Relaxed structures: LiSrAs

In LiSrAs, every As atom was replaced by P, Sb or Bi. Each began in the structure of LiSrAs, and the atoms and the lattice relaxed within its symmetry.

LiSrAs (P63/mmc), relaxed in SOGGA11 (VASP):
{"group": "P6_3/mmc", "cell": {"a": 4.458, "c": 8.457}, "sites": [["As", "2d", "1/3", "2/3", 0.75], ["Li", "2c", "1/3", "2/3", 0.25], ["Sr", "2a", 0, 0, 0]]}

LiSrAs (P63/mmc), relaxed in LDA (Quantum ESPRESSO):
{"group": "P6_3/mmc", "cell": {"a": 4.4, "c": 7.922}, "sites": [["As", "2d", "1/3", "2/3", 0.75], ["Li", "2c", "1/3", "2/3", 0.25], ["Sr", "2a", 0, 0, 0]]}

LiSrP (P63/mmc), relaxed in HSE06 (VASP):
{"group": "P6_3/mmc", "cell": {"a": 4.361, "c": 8.039}, "sites": [["Li", "2c", "1/3", "2/3", 0.25], ["P", "2d", "1/3", "2/3", 0.75], ["Sr", "2a", 0, 0, 0]]}

LiSrP (P63/mmc), relaxed in LDA (Quantum ESPRESSO):
{"group": "P6_3/mmc", "cell": {"a": 4.29, "c": 7.809}, "sites": [["Li", "2c", "1/3", "2/3", 0.25], ["P", "2d", "1/3", "2/3", 0.75], ["Sr", "2a", 0, 0, 0]]}

LiSrBi (P63/mmc), unstable to distortion according to a learned potential, relaxed in PBEsol (VASP):
{"group": "P6_3/mmc", "cell": {"a": 4.861, "c": 8.372}, "sites": [["Bi", "2d", "1/3", "2/3", 0.75], ["Li", "2c", "1/3", "2/3", 0.25], ["Sr", "2a", 0, 0, 0]]}

LiSrBi (P63/mmc), unstable to distortion according to a learned potential, relaxed in SOGGA11 (VASP):
{"group": "P6_3/mmc", "cell": {"a": 4.837, "c": 8.979}, "sites": [["Bi", "2d", "1/3", "2/3", 0.75], ["Li", "2c", "1/3", "2/3", 0.25], ["Sr", "2a", 0, 0, 0]]}

LiSrBi (P63/mmc), unstable to distortion according to a learned potential, relaxed in LDA (Quantum ESPRESSO):
{"group": "P6_3/mmc", "cell": {"a": 4.792, "c": 8.249}, "sites": [["Bi", "2d", "1/3", "2/3", 0.75], ["Li", "2c", "1/3", "2/3", 0.25], ["Sr", "2a", 0, 0, 0]]}

LiSrP (P63/mmc), held on the lattice of LiSrAs, relaxed in HSE06 (VASP):
{"group": "P6_3/mmc", "cell": {"a": 4.478, "c": 8.184}, "sites": [["Li", "2c", "1/3", "2/3", 0.25], ["P", "2d", "1/3", "2/3", 0.75], ["Sr", "2a", 0, 0, 0]]}

LiSrP (P63/mmc), held on the lattice of LiSrAs, relaxed in PBEsol (VASP):
{"group": "P6_3/mmc", "cell": {"a": 4.464, "c": 8.039}, "sites": [["Li", "2c", "1/3", "2/3", 0.25], ["P", "2d", "1/3", "2/3", 0.75], ["Sr", "2a", 0, 0, 0]]}

LiSrP (P63/mmc), held on the lattice of LiSrAs, relaxed in r2SCAN (VASP):
{"group": "P6_3/mmc", "cell": {"a": 4.481, "c": 8.187}, "sites": [["Li", "2c", "1/3", "2/3", 0.25], ["P", "2d", "1/3", "2/3", 0.75], ["Sr", "2a", 0, 0, 0]]}

LiSrP (P63/mmc), held on the lattice of LiSrAs, relaxed in LDA (Quantum ESPRESSO):
{"group": "P6_3/mmc", "cell": {"a": 4.401, "c": 7.923}, "sites": [["Li", "2c", "1/3", "2/3", 0.25], ["P", "2d", "1/3", "2/3", 0.75], ["Sr", "2a", 0, 0, 0]]}
